Relaxed structures: Ge5As3

The Ge and As atoms of Ge5As3 were arranged in different patterns on the sites that they share. All patterns used one cell of 8 atoms, and the atoms and the lattice relaxed.

Ge5As3 (P4/mmm), P4/mmm order with 42% unlike pairs, unstable to distortion according to a learned potential, relaxed in PBE (VASP):
{"group": "P4/mmm", "cell": {"a": 5.462, "c": 5.393}, "sites": [["As", "1b", 0, 0, 0.5], ["As", "2e", 0, 0.5, 0.5], ["Ge", "1a", 0, 0, 0], ["Ge", "1c", 0.5, 0.5, 0], ["Ge", "1d", 0.5, 0.5, 0.5], ["Ge", "2f", 0, 0.5, 0]]}
